Relaxed structures: WPt

Films of WPt with (001) faces were cut to different thicknesses. Each has the bulk's composition, and bare surfaces. Indices refer to the conventional cell of the ordered crystal (Pmma). On the hexagonal axes of the simpler crystal in which W and Pt aren't told apart, (001) is of the type {10-10}. The in-plane lattice was held at the bulk's, and all atoms relaxed.

WPt (Pmma), relaxed in PBE (Quantum ESPRESSO):
{"group": "Pmma", "cell": {"a": 4.513, "b": 2.76, "c": 4.987}, "sites": [["Pt", "2f", 0.25, 0.5, 0.6634], ["W", "2e", 0.25, 0, 0.1631]]}

The (001) surface of WPt (Pmma), 5.0 Å film, relaxed in PBE (Quantum ESPRESSO):
4
Lattice="4.5134 0 0 0 2.7602 0 0 0 16.3566" pbc="T T F"
Pt 1.128 1.38 6.659
W 3.385 0 7.34
W 1.128 0 9.017
Pt 3.385 1.38 9.697

The (001) surface of WPt (Pmma), 10.0 Å film, relaxed in PBE (Quantum ESPRESSO):
8
Lattice="4.5134 0 0 0 2.7602 0 0 0 21.3427" pbc="T T F"
Pt 1.128 1.38 6.658
W 3.385 0 7.323
W 1.128 0 8.993
Pt 3.385 1.38 9.847
Pt 1.128 1.38 11.496
W 3.385 0 12.35
W 1.128 0 14.02
Pt 3.385 1.38 14.685

The (001) surface of WPt (Pmma), 15.0 Å film, relaxed in PBE (Quantum ESPRESSO):
12
Lattice="4.5134 0 0 0 2.7602 0 0 0 26.3287" pbc="T T F"
Pt 1.128 1.38 6.655
W 3.385 0 7.319
W 1.128 0 8.986
Pt 3.385 1.38 9.858
Pt 1.128 1.38 11.496
W 3.385 0 12.346
W 1.128 0 13.983
Pt 3.385 1.38 14.833
Pt 1.128 1.38 16.471
W 3.385 0 17.343
W 1.128 0 19.009
Pt 3.385 1.38 19.673

The (001) surface of WPt (Pmma), 19.9 Å film, relaxed in PBE (Quantum ESPRESSO):
16
Lattice="4.5134 0 0 0 2.7602 0 0 0 31.3148" pbc="T T F"
Pt 1.128 1.38 6.658
W 3.385 0 7.323
W 1.128 0 8.989
Pt 3.385 1.38 9.859
Pt 1.128 1.38 11.497
W 3.385 0 12.347
W 1.128 0 13.978
Pt 3.385 1.38 14.842
Pt 1.128 1.38 16.473
W 3.385 0 17.337
W 1.128 0 18.968
Pt 3.385 1.38 19.817
Pt 1.128 1.38 21.456
W 3.385 0 22.326
W 1.128 0 23.992
Pt 3.385 1.38 24.657
